Relaxed structures: TiCu2Al

One point defect at a time was put into TiCu2Al: Ti-on-Al antisite; Al-on-Ti antisite. The perfect cell has 36 atoms. Its lattice was held, and the atoms relaxed.

A neutral Ti-on-Al antisite in TiCu2Al (P2/m), 36-atom cell, relaxed in r2SCAN:
{"group": "P2/m", "cell": {"a": 8.016, "b": 7.82, "c": 8.755, "beta": 113.9}, "sites": [["Al", "2i", 0, 0.3366, 0], ["Al", "2m", 0.3371, 0, 0.6643], ["Al", "4o", 0.3323, 0.3333, 0.658], ["Cu", "1d", 0.5, 0, 0], ["Cu", "1h", 0.5, 0.5, 0.5], ["Cu", "2j", 0.5, 0.3355, 0], ["Cu", "2l", 0.5, 0.1673, 0.5], ["Cu", "2m", 0.1662, 0, 0.3331], ["Cu", "2n", 0.1789, 0.5, 0.8357], ["Cu", "4o", 0.1468, 0.3312, 0.3181], ["Cu", "4o", 0.181, 0.1668, 0.8314], ["Ti", "1a", 0, 0, 0], ["Ti", "1f", 0, 0.5, 0.5], ["Ti", "2k", 0, 0.1637, 0.5], ["Ti", "2n", 0.3354, 0.5, 0.1696], ["Ti", "4o", 0.3333, 0.1692, 0.1655]]}

A neutral Ti-on-Al antisite in TiCu2Al (P2/m), 36-atom cell, relaxed in PBEsol:
{"group": "P2/m", "cell": {"a": 8.014, "b": 7.733, "c": 8.74, "beta": 114.28}, "sites": [["Al", "2i", 0, 0.3365, 0], ["Al", "2m", 0.3376, 0, 0.6656], ["Al", "4o", 0.333, 0.3333, 0.6598], ["Cu", "1d", 0.5, 0, 0], ["Cu", "1h", 0.5, 0.5, 0.5], ["Cu", "2j", 0.5, 0.3349, 0], ["Cu", "2l", 0.5, 0.1674, 0.5], ["Cu", "2m", 0.1661, 0, 0.334], ["Cu", "2n", 0.1767, 0.5, 0.8347], ["Cu", "4o", 0.1504, 0.332, 0.3208], ["Cu", "4o", 0.1783, 0.1666, 0.8309], ["Ti", "1a", 0, 0, 0], ["Ti", "1f", 0, 0.5, 0.5], ["Ti", "2k", 0, 0.1641, 0.5], ["Ti", "2n", 0.335, 0.5, 0.1684], ["Ti", "4o", 0.331, 0.1682, 0.1651]]}

A neutral Al-on-Ti antisite in TiCu2Al (P2/m), 36-atom cell, relaxed in r2SCAN:
{"group": "P2/m", "cell": {"a": 8.016, "b": 7.82, "c": 8.755, "beta": 113.9}, "sites": [["Al", "1e", 0.5, 0.5, 0], ["Al", "1g", 0.5, 0, 0.5], ["Al", "2l", 0.5, 0.3348, 0.5], ["Al", "2m", 0.17, 0, 0.8331], ["Al", "4o", 0.167, 0.3317, 0.8329], ["Cu", "1b", 0, 0.5, 0], ["Cu", "1c", 0, 0, 0.5], ["Cu", "2i", 0, 0.1665, 0], ["Cu", "2k", 0, 0.3283, 0.5], ["Cu", "2m", 0.3387, 0, 0.163], ["Cu", "2n", 0.3406, 0.5, 0.6756], ["Cu", "4o", 0.3307, 0.3363, 0.1622], ["Cu", "4o", 0.3311, 0.1644, 0.6623], ["Ti", "2j", 0.5, 0.1671, 0], ["Ti", "2n", 0.1595, 0.5, 0.339], ["Ti", "4o", 0.1708, 0.1635, 0.3283]]}

A neutral Al-on-Ti antisite in TiCu2Al (P2/m), 36-atom cell, relaxed in PBEsol:
{"group": "P2/m", "cell": {"a": 8.014, "b": 7.733, "c": 8.74, "beta": 114.28}, "sites": [["Al", "1e", 0.5, 0.5, 0], ["Al", "1g", 0.5, 0, 0.5], ["Al", "2l", 0.5, 0.3344, 0.5], ["Al", "2m", 0.1693, 0, 0.8333], ["Al", "4o", 0.1665, 0.3315, 0.8323], ["Cu", "1b", 0, 0.5, 0], ["Cu", "1c", 0, 0, 0.5], ["Cu", "2i", 0, 0.1664, 0], ["Cu", "2k", 0, 0.3295, 0.5], ["Cu", "2m", 0.3396, 0, 0.1647], ["Cu", "2n", 0.3398, 0.5, 0.6745], ["Cu", "4o", 0.3309, 0.1646, 0.6625], ["Cu", "4o", 0.3311, 0.3356, 0.1623], ["Ti", "2j", 0.5, 0.1651, 0], ["Ti", "2n", 0.1605, 0.5, 0.338], ["Ti", "4o", 0.1707, 0.1635, 0.3287]]}
